Relaxed structures: LaYTl2S4

One point defect at a time was put into LaYTl2S4: Tl-on-La antisite; La-on-Tl antisite (site 1 of 2). The perfect cell has 32 atoms. Its lattice was held, and the atoms relaxed.

A neutral Tl-on-La antisite in LaYTl2S4 (P2/m), 32-atom cell, relaxed in r2SCAN:
{"group": "C2/m", "cell": {"a": 14.386, "b": 16.59, "c": 8.876, "beta": 122.77}, "sites": [["La", "2c", 0, 0, 0.5], ["La", "4h", 0, 0.2527, 0.5], ["S", "4i", 0.2331, 0.5, 0.7001], ["S", "4i", 0.2384, 0, 0.6977], ["S", "8j", 0.0189, 0.3805, 0.298], ["S", "8j", 0.022, 0.1261, 0.2955], ["S", "8j", 0.2391, 0.25, 0.6991], ["Tl", "2a", 0, 0, 0], ["Tl", "2b", 0, 0.5, 0], ["Tl", "2d", 0, 0.5, 0.5], ["Tl", "4g", 0, 0.2541, 0], ["Tl", "8j", 0.2468, 0.3764, 0.9923], ["Y", "8j", 0.2495, 0.3756, 0.5008]]}

A neutral Tl-on-La antisite in LaYTl2S4 (P2/m), 32-atom cell, relaxed in PBEsol:
{"group": "C2/m", "cell": {"a": 14.186, "b": 16.363, "c": 8.72, "beta": 122.91}, "sites": [["La", "2c", 0, 0, 0.5], ["La", "4h", 0, 0.2533, 0.5], ["S", "4i", 0.2353, 0.5, 0.7042], ["S", "4i", 0.2393, 0, 0.7006], ["S", "8j", 0.0184, 0.3798, 0.2935], ["S", "8j", 0.0205, 0.1262, 0.2928], ["S", "8j", 0.2399, 0.25, 0.7019], ["Tl", "2a", 0, 0, 0], ["Tl", "2b", 0, 0.5, 0], ["Tl", "2d", 0, 0.5, 0.5], ["Tl", "4g", 0, 0.255, 0], ["Tl", "8j", 0.248, 0.376, 0.9952], ["Y", "8j", 0.2499, 0.3756, 0.5012]]}

A neutral La-on-Tl antisite (site 1 of 2) in LaYTl2S4 (P2/m), 32-atom cell, spin-polarized, relaxed in r2SCAN:
{"group": "C2/m", "cell": {"a": 14.386, "b": 16.59, "c": 8.876, "beta": 122.77}, "sites": [["La", "2a", 0, 0, 0], ["La", "8j", 0.2479, 0.1249, 0.4932], ["S", "4i", 0.2293, 0, 0.7008], ["S", "4i", 0.2409, 0.5, 0.7247], ["S", "8j", 0.0069, 0.1194, 0.286], ["S", "8j", 0.0139, 0.3753, 0.3067], ["S", "8j", 0.2256, 0.2474, 0.7001], ["Tl", "2b", 0, 0.5, 0], ["Tl", "4g", 0, 0.2412, 0], ["Tl", "8j", 0.2442, 0.3727, 0.9986], ["Y", "2c", 0, 0, 0.5], ["Y", "2d", 0, 0.5, 0.5], ["Y", "4h", 0, 0.2483, 0.5]]}

A neutral La-on-Tl antisite (site 1 of 2) in LaYTl2S4 (P2/m), 32-atom cell, spin-polarized, relaxed in PBEsol (doubtful):
{"group": "C2/m", "cell": {"a": 14.186, "b": 16.363, "c": 8.72, "beta": 122.91}, "sites": [["La", "2a", 0, 0, 0], ["La", "8j", 0.2494, 0.1249, 0.4962], ["S", "4i", 0.2295, 0, 0.7055], ["S", "4i", 0.2484, 0.5, 0.7365], ["S", "8j", 0.0064, 0.1193, 0.2767], ["S", "8j", 0.0118, 0.3749, 0.3036], ["S", "8j", 0.2278, 0.2479, 0.7051], ["Tl", "2b", 0, 0.5, 0], ["Tl", "4g", 0, 0.2504, 0], ["Tl", "8j", 0.2441, 0.3724, 0.0003], ["Y", "2c", 0, 0, 0.5], ["Y", "2d", 0, 0.5, 0.5], ["Y", "4h", 0, 0.2463, 0.5]]}
